Relaxed structures from a DFT study of Na on Y's site in Y2O3 (Ia-3)

They can include metastable forms and reference structures, such as a clean host or a free molecule. Learned potentials proposed many of the starting structures, and made any amorphous part.

A periodic cell (NaO48Y31, charge +1, atomic moments summing to 0.9 μB), relaxed in r2SCAN:
80
Lattice="0 0 -10.6087 0 10.6087 0 10.6087 0 0" pbc="T T T"
Y 5.32 5.298 -10.6
Y 7.949 7.616 -10.603
Y 5.28 10.6 -10.585
O 3.905 1.457 -9.713
O 6.779 3.918 -9.572
O 1.468 6.821 -9.511
O 9.233 9.226 -9.547
O 9.524 1.538 -9.28
O 1.033 3.864 -9.263
O 4.237 9.015 -9.306
O 6.355 6.799 -9.229
O 6.696 1.02 -9.106
O 3.908 4.292 -9.128
O 9.222 6.321 -9.095
O 1.025 10.164 -8.471
Y 5.255 2.616 -8.316
Y 10.514 7.842 -8.203
Y 2.313 5.304 -7.959
Y 7.557 5.301 -7.959
Na 3.299 10.603 -7.962
Y 8.315 10.607 -7.959
Y 10.513 2.765 -7.716
Y 5.254 7.987 -7.602
O 1.038 0.478 -7.423
O 9.221 4.285 -6.817
O 3.908 6.311 -6.787
O 6.696 9.582 -6.815
O 6.354 3.804 -6.689
O 1.033 6.742 -6.653
O 4.235 1.588 -6.615
O 9.527 9.069 -6.637
O 9.231 1.378 -6.368
O 1.468 3.786 -6.408
O 6.779 6.685 -6.347
O 3.903 9.146 -6.205
Y 5.28 0.002 -5.337
Y 7.95 2.989 -5.314
Y 0.009 5.279 -5.276
Y 5.32 5.305 -5.317
Y 2.683 7.608 -5.288
Y 7.911 8.273 -5.292
Y 2.762 2.376 -5.239
Y 10.538 10.511 -5.212
O 6.829 1.379 -4.276
O 3.824 3.936 -4.251
O 9.138 6.675 -4.254
O 1.473 9.213 -4.217
O 1.057 1.474 -4.044
O 9.562 3.801 -3.94
O 4.281 6.775 -3.916
O 6.354 9.127 -3.924
O 3.942 1.068 -3.769
O 6.702 4.256 -3.823
O 1.377 6.326 -3.785
O 9.231 9.543 -3.776
Y 5.343 2.649 -2.977
Y 0.011 7.928 -2.959
Y 2.335 -0.001 -2.652
Y 3.021 5.301 -2.654
Y 8.299 5.302 -2.656
Y 7.579 10.606 -2.655
Y 0.012 2.675 -2.347
Y 5.344 7.954 -2.334
O 9.23 1.059 -1.532
O 1.375 4.278 -1.522
O 6.702 6.346 -1.486
O 3.943 9.535 -1.543
O 6.355 1.478 -1.387
O 4.282 3.828 -1.393
O 9.56 6.803 -1.366
O 1.056 9.131 -1.262
O 1.473 1.392 -1.088
O 9.138 3.931 -1.053
O 3.826 6.666 -1.059
O 6.831 9.223 -1.036
Y 10.537 0.097 -0.094
Y 2.763 8.226 -0.074
Y 7.911 2.33 -0.018
Y 2.685 2.998 -0.019
Y 0.01 5.327 -0.031

A periodic cell (NaO48Y31, charge +3, atomic moments summing to 2.6 μB), relaxed in r2SCAN:
80
Lattice="0 0 -10.6087 0 10.6087 0 10.6087 0 0" pbc="T T T"
O 3.875 1.426 -9.683
O 6.779 3.922 -9.554
O 1.473 6.83 -9.501
O 9.239 9.224 -9.541
O 9.532 1.534 -9.278
O 1.039 3.884 -9.265
O 4.262 9.072 -9.306
O 6.328 6.827 -9.235
O 6.699 1.022 -9.114
O 3.922 4.228 -9.102
O 9.203 6.324 -9.094
O 1.05 10.157 -8.468
Y 5.314 2.614 -8.298
Y 10.513 7.847 -8.195
Y 2.305 5.305 -7.955
Y 7.572 5.303 -7.958
Na 3.293 10.607 -7.962
Y 8.328 10.607 -7.953
Y 10.512 2.763 -7.716
Y 5.313 7.994 -7.618
O 1.05 0.455 -7.443
O 9.201 4.283 -6.816
O 3.921 6.377 -6.811
O 6.697 9.581 -6.796
O 6.321 3.776 -6.679
O 4.261 1.528 -6.607
O 1.039 6.727 -6.649
O 9.536 9.076 -6.631
O 9.241 1.388 -6.366
O 1.472 3.779 -6.411
O 6.782 6.682 -6.36
O 3.87 9.182 -6.24
Y 5.346 0.005 -5.27
Y 7.968 2.981 -5.3
Y 0.001 5.269 -5.276
Y 5.316 5.323 -5.298
Y 2.625 7.601 -5.263
Y 7.941 8.261 -5.284
Y 2.752 2.382 -5.221
Y 10.537 10.525 -5.21
O 6.836 1.378 -4.266
O 3.823 3.945 -4.252
O 9.145 6.668 -4.252
O 1.487 9.219 -4.222
O 1.071 1.485 -4.035
O 9.558 3.797 -3.937
O 4.265 6.796 -3.93
O 6.372 9.119 -3.915
O 3.957 1.07 -3.768
O 6.694 4.271 -3.832
O 1.379 6.331 -3.792
O 9.243 9.541 -3.773
Y 5.346 2.663 -2.97
Y 0.009 7.935 -2.948
Y 7.618 0 -2.652
Y 8.296 5.305 -2.651
Y 3.014 5.307 -2.649
Y 2.352 10.607 -2.648
Y 0.007 2.676 -2.353
Y 5.346 7.945 -2.333
O 9.244 1.064 -1.528
O 1.374 4.283 -1.517
O 6.695 6.339 -1.474
O 3.961 9.539 -1.531
O 6.369 1.488 -1.387
O 4.264 3.821 -1.379
O 9.557 6.812 -1.366
O 1.071 9.127 -1.264
O 1.489 1.395 -1.076
O 9.145 3.94 -1.052
O 3.825 6.664 -1.049
O 6.84 9.228 -1.04
Y 10.538 0.084 -0.09
Y 2.753 8.227 -0.081
Y 7.939 2.348 -0.022
Y 2.628 3.016 -0.035
Y 0.002 5.344 -0.03
Y 5.319 5.286 -0.006
Y 7.97 7.626 -0.001
Y 5.35 10.596 -0.026

A periodic cell (NaO48Y31, charge +1, atomic moments summing to 0.9 μB), relaxed in r2SCAN:
80
Lattice="0 0 -10.6087 0 10.6087 0 10.6087 0 0" pbc="T T T"
Y 5.309 0.018 -10.602
Y 2.679 2.987 -10.585
Y 0.015 5.267 -10.571
Y 5.349 5.266 -10.605
Y 7.969 7.634 -10.565
Y 7.955 2.316 -10.525
Y 2.829 8.21 -10.41
Na 0.123 0.159 -10.264
O 3.817 1.359 -9.556
O 6.826 3.893 -9.555
O 1.511 6.63 -9.574
O 9.035 9.166 -9.447
O 1.067 3.791 -9.214
O 6.351 6.765 -9.212
O 4.375 9.095 -9.196
O 6.647 1.015 -9.117
O 9.441 1.614 -9.143
O 3.959 4.259 -9.094
O 9.237 6.299 -9.129
O 1.505 9.416 -9.115
Y 5.307 2.636 -8.281
Y 10.608 7.974 -8.325
Y 2.995 10.588 -7.956
Y 8.324 10.607 -7.97
Y 2.322 5.29 -7.941
Y 7.635 5.278 -7.948
Y 10.606 2.637 -7.606
Y 5.342 7.925 -7.569
O 1.391 1.011 -6.812
O 9.242 4.25 -6.779
O 3.936 6.34 -6.767
O 6.695 9.552 -6.782
O 4.278 1.475 -6.683
O 6.362 3.788 -6.667
O 1.057 6.799 -6.67
O 9.611 9.107 -6.644
O 9.157 1.359 -6.283
O 1.517 3.926 -6.339
O 6.824 6.655 -6.334
O 3.796 9.22 -6.322
Y 7.948 8.289 -5.354
Y 0.025 0.004 -5.306
Y 2.688 2.327 -5.344
Y 7.985 2.977 -5.297
Y 0.022 5.28 -5.33
Y 5.321 5.282 -5.295
Y 2.653 7.605 -5.277
Y 5.308 10.599 -5.333
O 6.802 1.346 -4.267
O 9.122 6.675 -4.254
O 3.844 3.908 -4.249
O 1.474 9.2 -4.066
O 1.102 1.545 -3.987
O 9.6 3.813 -3.921
O 4.26 6.772 -3.913
O 6.312 9.079 -3.933
O 9.175 9.527 -3.857
O 3.963 1.04 -3.798
O 6.719 4.247 -3.796
O 1.367 6.326 -3.793
Y 10.51 7.868 -3.085
Y 5.348 2.652 -2.991
Y 2.361 0.124 -2.682
Y 7.513 10.513 -2.709
Y 3.028 5.285 -2.643
Y 8.318 5.259 -2.63
Y 0.14 2.718 -2.341
Y 5.28 7.91 -2.288
O 10.316 10.433 -1.917
O 9.391 0.886 -1.674
O 1.414 4.293 -1.479
O 6.713 6.328 -1.497
O 6.45 1.452 -1.395
O 4.301 3.778 -1.371
O 9.643 6.837 -1.362
O 3.748 9.485 -1.425
O 1.607 1.44 -1.123
O 9.157 3.829 -1.071
O 6.731 9.205 -1.062
O 3.853 6.633 -1.012

A periodic cell (NaO96Y63, charge -2), relaxed in r2SCAN:
160
Lattice="-10.6087 -10.6087 0 -10.6087 0 -10.6087 0 -10.6087 -10.6087" pbc="T T T"
Na -10.607 -10.605 -21.213
O -12.213 -12.068 -20.058
O -14.877 -14.428 -19.836
O -17.277 -16.946 -19.712
Y -13.602 -15.912 -18.568
Y -12.891 -10.596 -18.604
Y -15.895 -13.252 -18.219
Y -10.624 -7.97 -18.236
O -17.281 -14.866 -17.402
O -14.531 -11.644 -17.395
O -9.22 -9.554 -17.395
O -16.946 -19.712 -17.277
O -14.866 -17.402 -17.281
O -11.632 -12.098 -17.257
O -14.409 -14.53 -16.952
O -19.712 -17.277 -16.946
O -12.086 -9.227 -16.905
Y -13.253 -18.219 -15.895
Y -15.905 -15.905 -15.905
Y -18.568 -13.602 -15.913
Y -13.251 -12.901 -15.918
Y -10.602 -10.604 -15.921
Y -7.956 -8.295 -15.917
O -14.428 -19.836 -14.877
O -17.402 -17.281 -14.866
O -12.099 -14.528 -14.867
O -9.106 -11.988 -14.863
O -14.426 -9.228 -14.866
O -11.644 -17.395 -14.531
O -16.952 -14.409 -14.53
O -14.867 -12.099 -14.528
O -9.557 -9.111 -14.526
O -11.653 -6.8 -14.533
O -14.53 -16.952 -14.409
O -19.836 -14.877 -14.428
O -9.228 -14.866 -14.425
O -11.981 -11.646 -14.404
O -6.685 -9.564 -14.418
Y -15.913 -18.568 -13.602
Y -10.608 -13.261 -13.608
Y -18.219 -15.895 -13.253
Y -12.901 -15.917 -13.251
Y -13.607 -10.607 -13.261
Y -8.298 -10.608 -13.262
Y -12.923 -5.3 -13.262
Y -2.982 -10.594 -13.248
Y -10.596 -18.604 -12.891
Y -15.918 -13.251 -12.901
Y -5.301 -13.261 -12.922
Y -10.609 -7.955 -12.919
O -12.068 -20.058 -12.213
O -9.227 -16.905 -12.086
O -14.528 -14.867 -12.099
O -20.057 -12.214 -12.069
O -6.692 -11.66 -12.107
O -17.256 -11.631 -12.098
O -11.985 -9.567 -12.1
O -9.229 -6.354 -12.112
O -11.646 -14.404 -11.981
O -9.568 -12.1 -11.985
O -14.863 -9.105 -11.989
O -4.313 -9.132 -11.99
O -6.352 -6.792 -11.989
O -11.664 -3.822 -11.998
O -6.8 -14.533 -11.653
O -3.822 -11.997 -11.664
O -9.117 -9.232 -11.65
O -12.107 -6.692 -11.661
O -12.098 -17.256 -11.632
O -17.395 -14.531 -11.644
O -14.404 -11.981 -11.646
Y -7.97 -18.236 -10.624
Y -10.604 -15.92 -10.602
Y -13.261 -13.607 -10.607
Y -18.604 -12.891 -10.596
Y -7.955 -12.919 -10.609
Y -15.921 -10.602 -10.604
Y -10.609 -10.609 -10.609
Y -5.297 -10.615 -10.614
Y -13.262 -8.298 -10.608
Y -2.613 -8.327 -10.622
Y -7.957 -7.61 -10.61
Y -10.614 -5.296 -10.616
Y -5.304 -5.304 -10.609
Y -13.248 -2.982 -10.594
O -9.111 -14.525 -9.557
O -12.1 -11.985 -9.568
O -17.395 -9.22 -9.554
O -6.813 -9.236 -9.572
O -14.418 -6.684 -9.565
O -3.822 -6.686 -9.573
O -9.119 -3.96 -9.585
O -9.554 -17.395 -9.22
O -14.866 -14.425 -9.228
O -16.905 -12.085 -9.227
O -6.354 -12.112 -9.229
O -11.65 -9.117 -9.232
O -1.156 -9.008 -9.152
O -9.572 -6.813 -9.237
O -11.989 -14.863 -9.106
O -9.232 -11.65 -9.117
O -14.526 -9.557 -9.111
O -3.961 -9.585 -9.119
O -6.689 -6.35 -9.119
O -11.99 -4.313 -9.132
O -9.152 -1.156 -9.008
Y -10.608 -13.262 -8.298
Y -15.917 -7.956 -8.295
Y -5.3 -7.966 -8.317
Y -10.622 -2.613 -8.327
Y -8.295 -15.917 -7.956
Y -18.236 -10.624 -7.97
Y -12.919 -10.609 -7.955
Y -7.61 -10.61 -7.957
Y -8.317 -5.3 -7.967
Y -2.998 -5.322 -7.965
Y -10.61 -7.956 -7.61
Y -5.305 -2.649 -7.616
O -14.533 -11.653 -6.8
O -9.237 -9.571 -6.813
O -11.989 -6.351 -6.792
O -1.381 -6.341 -6.79
O -6.687 -4.266 -6.808
O -9.565 -14.418 -6.685
O -11.661 -12.106 -6.692
O -6.351 -9.119 -6.689
O -4.266 -6.808 -6.687
O -9.573 -3.822 -6.686
O -6.792 -11.989 -6.352
O -12.112 -9.229 -6.354
O -9.119 -6.689 -6.351
O -3.816 -3.936 -6.352
O -6.79 -1.381 -6.341
Y -13.262 -12.922 -5.301
Y -10.616 -10.613 -5.297
Y -5.305 -10.609 -5.304
Y -7.966 -8.317 -5.3
Y -2.65 -7.616 -5.305
Y -10.609 -5.304 -5.304
Y -5.312 -5.312 -5.312
Y 0 -5.304 -5.305
Y -7.965 -2.998 -5.322
Y -5.305 0 -5.305
O -9.132 -11.99 -4.314
O -6.808 -6.687 -4.266
O -1.506 -3.941 -4.272
O -9.586 -9.119 -3.961
O -6.352 -3.816 -3.936
O -4.272 -1.506 -3.941
O -11.997 -11.664 -3.822
O -6.686 -9.573 -3.823
O -3.936 -6.352 -3.816
Y -10.594 -13.248 -2.982
Y -5.322 -7.965 -2.998
Y -8.327 -10.622 -2.613
Y -7.616 -5.305 -2.65
O -3.941 -4.272 -1.506
O -6.341 -6.79 -1.381
O -9.008 -9.152 -1.157
Y -5.305 -5.304 0

A periodic cell (NaO96Y63), relaxed in r2SCAN:
160
Lattice="-10.6087 -10.6087 0 -10.6087 0 -10.6087 0 -10.6087 -10.6087" pbc="T T T"
O -12.248 -12.045 -20.065
O -14.881 -14.424 -19.823
O -17.276 -16.935 -19.695
Y -13.606 -15.918 -18.564
Y -12.929 -10.575 -18.6
Y -15.916 -13.253 -18.206
Y -10.65 -7.952 -18.247
O -9.238 -9.634 -17.507
O -17.3 -14.85 -17.374
O -14.548 -11.638 -17.39
O -16.974 -19.751 -17.343
O -14.866 -17.415 -17.291
O -11.603 -12.103 -17.315
O -14.412 -14.535 -16.955
O -19.728 -17.3 -16.942
O -12.086 -9.226 -16.906
Y -13.246 -18.219 -15.893
Y -15.905 -15.916 -15.921
Y -10.615 -15.886 -15.938
Y -18.571 -13.59 -15.859
Y -13.238 -12.9 -15.945
Y -15.911 -10.602 -15.902
Y -10.609 -10.619 -15.934
Y -7.966 -8.313 -15.934
Y -10.602 -5.322 -15.903
O -14.44 -19.845 -14.901
O -17.409 -17.316 -14.904
O -12.096 -14.513 -14.881
O -9.106 -11.982 -14.87
O -14.429 -9.223 -14.855
O -11.634 -17.374 -14.551
O -9.56 -9.106 -14.562
O -16.959 -14.441 -14.539
O -14.851 -12.104 -14.544
O -6.695 -9.58 -14.456
O -11.658 -6.791 -14.519
O -14.532 -16.956 -14.412
O -19.858 -14.876 -14.379
O -9.231 -14.858 -14.448
O -11.978 -11.642 -14.434
Y -15.917 -18.588 -13.628
Y -10.605 -13.255 -13.609
Y -18.214 -15.965 -13.286
Y -12.891 -15.903 -13.266
Y -13.591 -10.606 -13.272
Y -8.302 -10.612 -13.264
Y -3.009 -10.583 -13.25
Y -12.932 -5.323 -13.233
Y -15.861 -13.29 -12.957
Y -10.603 -18.548 -12.905
Y -5.315 -13.254 -12.921
Y -10.607 -7.968 -12.923
O -12.095 -20.008 -12.256
O -9.23 -16.871 -12.077
O -14.505 -14.871 -12.104
O -17.269 -11.729 -12.085
O -6.7 -11.654 -12.103
O -11.986 -9.567 -12.098
O -9.231 -6.359 -12.103
O -11.646 -14.387 -11.98
O -9.57 -12.097 -11.984
O -14.864 -9.116 -11.98
O -4.332 -9.134 -11.999
O -6.355 -6.836 -12.006
O -11.642 -3.813 -11.953
O -17.332 -14.625 -11.714
O -14.406 -11.987 -11.661
O -3.834 -11.989 -11.666
O -9.121 -9.233 -11.661
O -12.107 -17.233 -11.635
O -6.803 -14.522 -11.649
O -12.096 -6.691 -11.644
O -20.115 -12.037 -11.288
Na -10.83 -20.956 -10.642
Y -7.976 -18.189 -10.616
Y -15.864 -15.981 -10.638
Y -10.613 -15.897 -10.593
Y -5.314 -15.897 -10.605
Y -13.255 -13.602 -10.599
Y -18.317 -13.1 -10.562
Y -7.964 -12.914 -10.599
Y -15.878 -10.6 -10.623
Y -10.607 -10.613 -10.603
Y -5.318 -10.61 -10.604
Y -13.248 -8.308 -10.598
Y -2.657 -8.291 -10.64
Y -7.955 -7.626 -10.606
Y -10.599 -5.336 -10.598
Y -13.29 -2.968 -10.591
O -9.337 -1.115 -9.784
O -17.371 -9.215 -9.59
O -14.413 -6.682 -9.574
O -3.815 -6.688 -9.554
O -9.08 -3.957 -9.562
O -9.116 -14.516 -9.528
O -12.104 -11.982 -9.543
O -6.828 -9.236 -9.546
O -9.561 -17.379 -9.21
O -14.901 -14.427 -9.24
O -16.94 -12.087 -9.193
O -6.365 -12.109 -9.21
O -11.647 -9.118 -9.213
O -1.21 -8.965 -9.153
O -9.563 -6.818 -9.22
O -11.999 -14.85 -9.092
O -9.24 -11.642 -9.106
O -14.522 -9.575 -9.11
O -3.983 -9.572 -9.122
O -6.678 -6.345 -9.133
O -11.975 -4.286 -9.115
Y -10.677 -2.643 -8.42
Y -10.607 -13.254 -8.276
Y -5.311 -7.966 -8.295
Y -15.893 -7.937 -8.32
Y -18.16 -10.539 -7.989
Y -2.999 -5.319 -7.954
Y -8.299 -15.902 -7.937
Y -12.899 -10.606 -7.931
Y -7.621 -10.61 -7.94
Y -8.298 -5.319 -7.947
Y -10.601 -7.972 -7.588
Y -5.282 -2.668 -7.587
O -14.524 -11.66 -6.794
O -9.234 -9.592 -6.759
O -11.989 -6.36 -6.806
O -1.384 -6.327 -6.774
O -6.677 -4.262 -6.8
O -6.354 -9.114 -6.662
O -4.266 -6.803 -6.674
O -9.573 -3.783 -6.733
O -9.565 -14.404 -6.637
O -11.636 -12.097 -6.645
O -6.817 -1.365 -6.39
O -6.827 -11.977 -6.302
O -12.081 -9.243 -6.304
O -9.115 -6.686 -6.338
O -3.799 -3.932 -6.335
Y -13.263 -12.914 -5.294
Y -7.962 -8.301 -5.283
Y -2.65 -7.615 -5.296
Y -5.31 -5.309 -5.296
Y -7.972 -2.989 -5.325
Y -5.306 -0.016 -5.307
Y -10.6 -10.609 -5.234
O -6.796 -6.682 -4.253
O -1.474 -3.916 -4.218
O -9.126 -12.011 -4.012
O -9.553 -9.119 -3.923
O -6.356 -3.8 -3.939
O -4.279 -1.503 -3.948
O -11.994 -11.691 -3.773
O -6.682 -9.565 -3.763
O -3.925 -6.34 -3.802
Y -10.685 -13.321 -2.975
Y -5.305 -7.939 -2.98
Y -7.62 -5.287 -2.652
Y -8.254 -10.519 -2.544
O -3.937 -4.263 -1.498
O -6.341 -6.775 -1.374
O -9.034 -9.1 -1.134

A periodic cell (NaO96Y63, charge +1, atomic moments summing to 0.9 μB), relaxed in r2SCAN:
160
Lattice="-10.6087 -10.6087 0 -10.6087 0 -10.6087 0 -10.6087 -10.6087" pbc="T T T"
Na -10.511 -10.423 -20.879
O -12.187 -12.016 -20.07
O -14.879 -14.401 -19.833
O -17.287 -16.93 -19.709
Y -13.613 -15.899 -18.573
Y -12.923 -10.597 -18.575
Y -15.922 -13.254 -18.213
Y -10.637 -7.952 -18.216
O -17.313 -14.848 -17.38
O -14.556 -11.643 -17.395
O -9.248 -9.571 -17.418
O -16.975 -19.714 -17.295
O -14.882 -17.399 -17.291
O -11.651 -12.1 -17.266
O -14.434 -14.529 -16.952
O -19.725 -17.277 -16.944
O -12.102 -9.223 -16.91
Y -13.269 -18.215 -15.924
Y -15.923 -15.909 -15.914
Y -10.631 -15.886 -15.944
Y -18.579 -13.591 -15.89
Y -13.272 -12.907 -15.913
Y -10.628 -10.613 -15.908
Y -5.348 -10.599 -15.947
Y -7.972 -8.3 -15.912
Y -10.606 -5.329 -15.926
O -14.444 -19.854 -14.901
O -17.412 -17.297 -14.867
O -12.124 -14.537 -14.868
O -9.128 -11.993 -14.864
O -14.438 -9.22 -14.862
O -11.647 -17.393 -14.554
O -16.99 -14.426 -14.523
O -14.911 -12.096 -14.527
O -9.572 -9.111 -14.534
O -11.666 -6.783 -14.532
O -14.541 -16.969 -14.424
O -19.879 -14.86 -14.403
O -9.244 -14.875 -14.436
O -12.009 -11.659 -14.399
O -6.69 -9.572 -14.422
Y -15.916 -18.572 -13.616
Y -10.624 -13.271 -13.603
Y -18.239 -15.936 -13.263
Y -12.924 -15.925 -13.27
Y -3.11 -10.679 -13.334
Y -13.63 -10.609 -13.264
Y -8.316 -10.614 -13.263
Y -12.94 -5.311 -13.253
Y -10.491 -18.462 -12.965
Y -15.956 -13.267 -12.918
Y -5.33 -13.277 -12.914
Y -10.625 -7.963 -12.924
O -11.81 -20.345 -12.297
O -9.224 -16.886 -12.091
O -14.557 -14.869 -12.122
O -17.503 -11.708 -12.051
O -6.696 -11.65 -12.105
O -12.015 -9.559 -12.104
O -9.244 -6.36 -12.112
O -11.68 -14.445 -11.981
O -9.584 -12.11 -11.986
O -14.898 -9.108 -11.992
O -4.169 -9.137 -12.019
O -6.351 -6.827 -11.993
O -11.583 -3.731 -11.989
O -12.077 -17.389 -11.694
O -6.801 -14.523 -11.653
O -14.5 -11.983 -11.657
O -3.841 -11.995 -11.685
O -9.14 -9.237 -11.655
O -12.126 -6.664 -11.663
O -17.406 -14.569 -11.641
Y -7.951 -18.193 -10.594
Y -10.63 -15.919 -10.586
Y -5.299 -15.894 -10.603
Y -13.295 -13.602 -10.617
Y -7.973 -12.915 -10.61
Y -15.941 -10.563 -10.619
Y -10.628 -10.61 -10.62
Y -5.314 -10.615 -10.61
Y -13.277 -8.292 -10.613
Y -7.976 -7.624 -10.617
Y -10.617 -5.314 -10.606
Y -5.309 -5.331 -10.625
Y -13.251 -2.948 -10.577
Y -2.682 -8.275 -10.533
Y -18.411 -12.99 -10.417
O -9.138 -14.534 -9.562
O -12.131 -11.988 -9.576
O -17.422 -9.219 -9.557
O -6.815 -9.236 -9.584
O -14.429 -6.677 -9.565
O -3.815 -6.691 -9.572
O -9.118 -3.957 -9.594
O -9.567 -17.394 -9.218
O -14.895 -14.44 -9.237
O -16.873 -12.096 -9.213
O -6.359 -12.1 -9.23
O -11.675 -9.113 -9.237
O -1.187 -8.974 -9.151
O -9.58 -6.807 -9.243
O -12.016 -14.868 -9.119
O -9.25 -11.652 -9.122
O -14.559 -9.565 -9.132
O -3.98 -9.571 -9.117
O -6.694 -6.352 -9.126
O -11.991 -4.28 -9.139
O -9.125 -1.164 -9.131
Y -10.624 -13.259 -8.31
Y -5.33 -7.963 -8.301
Y -15.923 -7.942 -8.296
Y -10.633 -2.609 -8.333
Y -18.252 -10.6 -7.959
Y -12.931 -10.599 -7.976
Y -7.625 -10.613 -7.973
Y -8.32 -5.308 -7.966
Y -3.007 -5.317 -7.958
Y -8.307 -15.899 -7.948
Y -10.628 -7.949 -7.627
Y -5.299 -2.666 -7.597
O -14.544 -11.651 -6.812
O -9.242 -9.566 -6.82
O -12.004 -6.351 -6.809
O -1.392 -6.329 -6.786
O -6.692 -4.263 -6.813
O -9.583 -14.398 -6.664
O -11.654 -12.09 -6.69
O -6.358 -9.116 -6.699
O -4.277 -6.799 -6.686
O -9.577 -3.807 -6.706
O -9.132 -6.673 -6.37
O -3.816 -3.935 -6.358
O -6.813 -1.381 -6.368
O -6.839 -11.969 -6.323
O -12.105 -9.234 -6.347
Y -13.303 -12.913 -5.37
Y -7.947 -8.257 -5.36
Y -10.606 -10.577 -5.332
Y -5.301 -10.6 -5.319
Y -2.66 -7.612 -5.305
Y -5.323 -5.304 -5.313
Y -7.984 -2.992 -5.324
O -6.803 -6.669 -4.269
O -1.513 -3.91 -4.277
O -9.16 -11.988 -4.092
O -9.547 -9.045 -4.007
O -4.302 -1.508 -3.959
O -12.062 -11.652 -3.899
O -6.36 -3.803 -3.942
O -6.684 -9.535 -3.82
O -3.932 -6.326 -3.812
Y -10.742 -13.312 -3.108
Y -5.307 -7.925 -2.996
Y -8.279 -10.45 -2.698
Y -7.608 -5.277 -2.66
O -10.906 -10.792 -1.929
O -3.917 -4.254 -1.494
O -6.345 -6.772 -1.38
O -9.021 -9.131 -1.135

A periodic cell (NaO48Y31, charge +1, net moment 1 μB), relaxed in HSE06:
80
Lattice="0 0 -10.6087 0 10.6087 0 10.6087 0 0" pbc="T T T"
Y 5.318 0.022 -10.599
Y 2.698 3.01 -10.597
Y 0.02 5.275 -10.575
Y 5.342 5.29 -10.599
Y 7.979 7.633 -10.581
Y 7.916 2.359 -10.49
Y 2.84 8.224 -10.403
Na 0.256 0.262 -10.179
O 3.822 1.371 -9.556
O 1.51 6.635 -9.584
O 6.808 3.917 -9.536
O 9.038 9.164 -9.455
O 9.425 1.628 -9.151
O 1.069 3.794 -9.222
O 6.356 6.781 -9.215
O 4.377 9.113 -9.194
O 6.638 1.04 -9.113
O 3.958 4.273 -9.091
O 9.234 6.299 -9.142
O 1.532 9.407 -9.088
Y 5.287 2.653 -8.27
Y 10.607 7.978 -8.339
Y 8.324 10.606 -7.985
Y 2.31 5.295 -7.94
Y 7.628 5.301 -7.939
Y 3.004 10.598 -7.946
Y 10.595 2.653 -7.603
Y 5.336 7.93 -7.567
O 1.385 1.027 -6.819
O 9.235 4.259 -6.774
O 3.921 6.351 -6.766
O 6.688 9.56 -6.788
O 4.258 1.492 -6.676
O 6.36 3.801 -6.668
O 1.052 6.797 -6.673
O 9.604 9.116 -6.682
O 9.148 1.371 -6.303
O 1.504 3.928 -6.341
O 6.799 6.661 -6.346
O 3.796 9.229 -6.321
Y 7.949 8.307 -5.374
Y 5.303 0.002 -5.342
Y 10.606 0 -5.32
Y 2.666 2.325 -5.335
Y 7.981 2.985 -5.302
Y 0.018 5.29 -5.321
Y 5.313 5.291 -5.298
Y 2.638 7.61 -5.277
O 6.791 1.355 -4.268
O 9.101 6.671 -4.263
O 3.837 3.91 -4.247
O 1.451 9.211 -4.061
O 1.078 1.515 -3.971
O 9.602 3.808 -3.92
O 4.248 6.777 -3.912
O 6.29 9.093 -3.94
O 9.136 9.546 -3.93
O 3.96 1.051 -3.808
O 6.714 4.244 -3.805
O 1.356 6.349 -3.798
Y 10.459 7.904 -3.101
Y 5.346 2.66 -2.994
Y 2.379 0.128 -2.683
Y 3.025 5.303 -2.653
Y 7.504 10.488 -2.744
Y 8.32 5.252 -2.641
Y 0.174 2.725 -2.321
Y 5.281 7.908 -2.287
O 9.599 0.561 -1.709
O 10.299 10.063 -1.647
O 1.416 4.308 -1.486
O 6.711 6.324 -1.497
O 6.497 1.454 -1.4
O 4.315 3.8 -1.373
O 9.631 6.802 -1.38
O 3.754 9.491 -1.419
O 1.658 1.494 -1.174
O 9.168 3.78 -1.086
O 6.721 9.203 -1.073
O 3.855 6.646 -1.015

A periodic cell (NaO48Y31), relaxed in HSE06:
80
Lattice="0 0 -10.6087 0 10.6087 0 10.6087 0 0" pbc="T T T"
Y 0.015 5.291 -10.601
Y 7.94 7.633 -10.593
Y 2.888 8.128 -10.553
O 1.258 9.477 -9.784
O 3.823 1.386 -9.571
O 6.797 3.919 -9.571
O 1.53 6.667 -9.525
O 8.956 9.152 -9.421
O 1.054 3.815 -9.216
O 6.314 6.782 -9.23
O 4.256 9.123 -9.17
O 6.638 1.025 -9.132
O 9.391 1.642 -9.131
O 3.946 4.277 -9.119
O 9.232 6.33 -9.109
Y 10.534 7.952 -8.398
Y 5.323 2.663 -8.326
Y 8.305 0.026 -7.976
Y 3.077 0.073 -7.957
Y 7.608 5.282 -7.961
Y 2.312 5.293 -7.939
Y 10.578 2.635 -7.625
Y 5.325 7.941 -7.577
O 1.38 0.948 -6.87
O 9.222 4.26 -6.79
O 3.924 6.36 -6.775
O 6.68 9.563 -6.777
O 4.251 1.465 -6.715
O 6.351 3.8 -6.685
O 1.041 6.823 -6.692
O 9.625 9.113 -6.677
O 9.158 1.368 -6.266
O 1.492 3.906 -6.34
O 6.814 6.673 -6.346
O 3.778 9.246 -6.342
Y 2.646 2.296 -5.315
Y 7.974 2.994 -5.289
Y 0.005 5.298 -5.332
Y 5.309 5.293 -5.311
Y 2.636 7.62 -5.282
Y 7.974 8.317 -5.332
Y 0.009 10.594 -5.275
Y 5.315 10.593 -5.294
O 6.77 1.379 -4.278
O 3.816 3.901 -4.288
O 9.14 6.7 -4.248
O 1.067 1.491 -3.975
O 6.354 9.102 -3.956
O 1.487 9.2 -4.025
O 9.572 3.848 -3.937
O 4.254 6.78 -3.946
O 3.92 1.034 -3.814
O 6.688 4.26 -3.809
O 1.364 6.343 -3.82
O 9.231 9.53 -3.807
Y 5.305 2.645 -3.01
Y 10.53 7.886 -3.021
Y 7.617 0.026 -2.656
Y 3.004 5.273 -2.678
Y 2.365 0.082 -2.578
Y 8.311 5.287 -2.641
Y 5.346 7.932 -2.351
Y 0.013 2.653 -2.319
O 9.121 1.215 -1.653
O 1.388 4.332 -1.477
O 6.704 6.341 -1.505
O 3.928 9.484 -1.484
O 6.285 1.467 -1.392
O 4.266 3.801 -1.403
O 9.585 6.825 -1.365
O 1.591 1.51 -1.185
O 3.883 6.609 -1.102
O 6.788 9.224 -1.071
O 9.128 3.974 -1.032
O 1.106 9.176 -0.662
Y 5.326 0.006 -0.017
Na 10.389 0.263 -0.03
Y 7.969 2.312 -0.029
Y 2.641 3.008 -0.018
Y 5.346 5.253 -0.028
